Relaxed structures: Pt8GeSi7

Biaxial strain was applied to Pt8GeSi7 in the (010) plane. Positive strain is tensile. Indices refer to the conventional cell of the ordered crystal (Pm). The atoms and the rest of the lattice relaxed, so that the only stress is the imposed one.

Pt8GeSi7 (Pm), -0.75% biaxial strain in the (010) plane, relaxed in r2SCAN (VASP):
{"group": "Pm", "cell": {"a": 5.606, "b": 3.643, "c": 11.886, "beta": 90.08}, "sites": [["Ge", "1b", 0.8201, 0.5, 0.7062], ["Pt", "1a", 0.0014, 0, 0.5896], ["Pt", "1a", 0.4886, 0, 0.6523], ["Pt", "1a", 0.4946, 0, 0.154], ["Pt", "1a", 0.9938, 0, 0.0979], ["Pt", "1b", 0.006, 0.5, 0.9066], ["Pt", "1b", 0.0085, 0.5, 0.3999], ["Pt", "1b", 0.5003, 0.5, 0.8513], ["Pt", "1b", 0.508, 0.5, 0.3476], ["Si", "1a", 0.1784, 0, 0.2911], ["Si", "1a", 0.1793, 0, 0.7936], ["Si", "1a", 0.6769, 0, 0.4584], ["Si", "1a", 0.6797, 0, 0.9588], ["Si", "1b", 0.3197, 0.5, 0.5412], ["Si", "1b", 0.3226, 0.5, 0.0435], ["Si", "1b", 0.8222, 0.5, 0.208]]}

Pt8GeSi7 (Pm), -0.75% biaxial strain in the (010) plane, relaxed in PBEsol (VASP):
{"group": "Pm", "cell": {"a": 5.567, "b": 3.643, "c": 11.815, "beta": 90.07}, "sites": [["Ge", "1b", 0.8215, 0.5, 0.7054], ["Pt", "1a", 0.0047, 0, 0.589], ["Pt", "1a", 0.4922, 0, 0.6531], ["Pt", "1a", 0.4986, 0, 0.1548], ["Pt", "1a", 0.9979, 0, 0.0971], ["Pt", "1b", 0.0019, 0.5, 0.9077], ["Pt", "1b", 0.0041, 0.5, 0.4009], ["Pt", "1b", 0.4965, 0.5, 0.85], ["Pt", "1b", 0.5036, 0.5, 0.3465], ["Si", "1a", 0.1783, 0, 0.2923], ["Si", "1a", 0.179, 0, 0.7948], ["Si", "1a", 0.6767, 0, 0.4572], ["Si", "1a", 0.6792, 0, 0.9576], ["Si", "1b", 0.3204, 0.5, 0.5421], ["Si", "1b", 0.323, 0.5, 0.0446], ["Si", "1b", 0.8224, 0.5, 0.2068]]}

Pt8GeSi7 (Pm), -1.5% biaxial strain in the (010) plane, relaxed in r2SCAN (VASP):
{"group": "Pm", "cell": {"a": 5.564, "b": 3.677, "c": 11.796, "beta": 90.08}, "sites": [["Ge", "1b", 0.8212, 0.5, 0.7052], ["Pt", "1a", 0.0015, 0, 0.5896], ["Pt", "1a", 0.4898, 0, 0.6525], ["Pt", "1a", 0.4953, 0, 0.1542], ["Pt", "1a", 0.9945, 0, 0.0976], ["Pt", "1b", 0.005, 0.5, 0.9069], ["Pt", "1b", 0.0077, 0.5, 0.4003], ["Pt", "1b", 0.4996, 0.5, 0.851], ["Pt", "1b", 0.5072, 0.5, 0.3472], ["Si", "1a", 0.1776, 0, 0.2923], ["Si", "1a", 0.1786, 0, 0.7947], ["Si", "1a", 0.6761, 0, 0.4572], ["Si", "1a", 0.6786, 0, 0.9577], ["Si", "1b", 0.3209, 0.5, 0.5422], ["Si", "1b", 0.3233, 0.5, 0.0446], ["Si", "1b", 0.8231, 0.5, 0.2068]]}

Pt8GeSi7 (Pm), -1.5% biaxial strain in the (010) plane, relaxed in PBEsol (VASP):
{"group": "Pm", "cell": {"a": 5.525, "b": 3.679, "c": 11.726, "beta": 90.07}, "sites": [["Ge", "1b", 0.8226, 0.5, 0.7043], ["Pt", "1a", 0.0048, 0, 0.589], ["Pt", "1a", 0.4932, 0, 0.6533], ["Pt", "1a", 0.4991, 0, 0.155], ["Pt", "1a", 0.9984, 0, 0.0968], ["Pt", "1b", 0.0012, 0.5, 0.9079], ["Pt", "1b", 0.0035, 0.5, 0.4013], ["Pt", "1b", 0.4961, 0.5, 0.8498], ["Pt", "1b", 0.503, 0.5, 0.3461], ["Si", "1a", 0.1774, 0, 0.2936], ["Si", "1a", 0.1783, 0, 0.7959], ["Si", "1a", 0.6758, 0, 0.4559], ["Si", "1a", 0.6781, 0, 0.9565], ["Si", "1b", 0.3216, 0.5, 0.5433], ["Si", "1b", 0.3236, 0.5, 0.0459], ["Si", "1b", 0.8233, 0.5, 0.2055]]}

Pt8GeSi7 (Pm), -2.25% biaxial strain in the (010) plane, relaxed in r2SCAN (VASP):
{"group": "Pm", "cell": {"a": 5.521, "b": 3.709, "c": 11.706, "beta": 90.08}, "sites": [["Ge", "1b", 0.8224, 0.5, 0.7042], ["Pt", "1a", 0.0017, 0, 0.5897], ["Pt", "1a", 0.4909, 0, 0.6527], ["Pt", "1a", 0.4959, 0, 0.1544], ["Pt", "1a", 0.9953, 0, 0.0974], ["Pt", "1b", 0.0039, 0.5, 0.9071], ["Pt", "1b", 0.0069, 0.5, 0.4007], ["Pt", "1b", 0.4989, 0.5, 0.8506], ["Pt", "1b", 0.5064, 0.5, 0.3468], ["Si", "1a", 0.1768, 0, 0.2934], ["Si", "1a", 0.178, 0, 0.7957], ["Si", "1a", 0.6753, 0, 0.4559], ["Si", "1a", 0.6775, 0, 0.9566], ["Si", "1b", 0.322, 0.5, 0.5433], ["Si", "1b", 0.3241, 0.5, 0.0457], ["Si", "1b", 0.824, 0.5, 0.2057]]}

Pt8GeSi7 (Pm), -2.25% biaxial strain in the (010) plane, relaxed in PBEsol (VASP):
{"group": "Pm", "cell": {"a": 5.483, "b": 3.712, "c": 11.636, "beta": 90.07}, "sites": [["Ge", "1b", 0.8238, 0.5, 0.7031], ["Pt", "1a", 0.0048, 0, 0.5889], ["Pt", "1a", 0.4941, 0, 0.6536], ["Pt", "1a", 0.4995, 0, 0.1553], ["Pt", "1a", 0.9989, 0, 0.0965], ["Pt", "1b", 0.0005, 0.5, 0.9081], ["Pt", "1b", 0.0029, 0.5, 0.4017], ["Pt", "1b", 0.4957, 0.5, 0.8495], ["Pt", "1b", 0.5026, 0.5, 0.3457], ["Si", "1a", 0.1764, 0, 0.2948], ["Si", "1a", 0.1773, 0, 0.797], ["Si", "1a", 0.6746, 0, 0.4545], ["Si", "1a", 0.677, 0, 0.9553], ["Si", "1b", 0.3227, 0.5, 0.5444], ["Si", "1b", 0.3247, 0.5, 0.0471], ["Si", "1b", 0.8243, 0.5, 0.2044]]}

Pt8GeSi7 (Pm), -2.25% biaxial strain in the (010) plane, other dimensions held, relaxed in r2SCAN (VASP):
{"group": "Pm", "cell": {"a": 5.521, "b": 3.612, "c": 11.706, "beta": 90.08}, "sites": [["Ge", "1b", 0.8229, 0.5, 0.7061], ["Pt", "1a", 0.0051, 0, 0.5896], ["Pt", "1a", 0.4932, 0, 0.6532], ["Pt", "1a", 0.4989, 0, 0.1547], ["Pt", "1a", 0.9982, 0, 0.0971], ["Pt", "1b", 0.0014, 0.5, 0.9075], ["Pt", "1b", 0.0037, 0.5, 0.4011], ["Pt", "1b", 0.496, 0.5, 0.8499], ["Pt", "1b", 0.5033, 0.5, 0.3465], ["Si", "1a", 0.1766, 0, 0.2918], ["Si", "1a", 0.1769, 0, 0.7938], ["Si", "1a", 0.6753, 0, 0.4579], ["Si", "1a", 0.6771, 0, 0.9582], ["Si", "1b", 0.3227, 0.5, 0.5416], ["Si", "1b", 0.3244, 0.5, 0.0439], ["Si", "1b", 0.8242, 0.5, 0.2074]]}

Pt8GeSi7 (Pm), -2.25% biaxial strain in the (010) plane, other dimensions held, relaxed in PBEsol (VASP):
{"group": "Pm", "cell": {"a": 5.483, "b": 3.609, "c": 11.636, "beta": 90.07}, "sites": [["Ge", "1b", 0.8244, 0.5, 0.7053], ["Pt", "1a", 0.0019, 0, 0.0963], ["Pt", "1a", 0.0082, 0, 0.5889], ["Pt", "1a", 0.4964, 0, 0.654], ["Pt", "1a", 0.5026, 0, 0.1555], ["Pt", "1b", 0.4926, 0.5, 0.8487], ["Pt", "1b", 0.4995, 0.5, 0.3454], ["Pt", "1b", 0.9977, 0.5, 0.9085], ["Pt", "1b", 0.9998, 0.5, 0.402], ["Si", "1a", 0.1762, 0, 0.2929], ["Si", "1a", 0.1762, 0, 0.7949], ["Si", "1a", 0.6748, 0, 0.4567], ["Si", "1a", 0.6764, 0, 0.9571], ["Si", "1b", 0.3236, 0.5, 0.5425], ["Si", "1b", 0.3251, 0.5, 0.045], ["Si", "1b", 0.8247, 0.5, 0.2063]]}
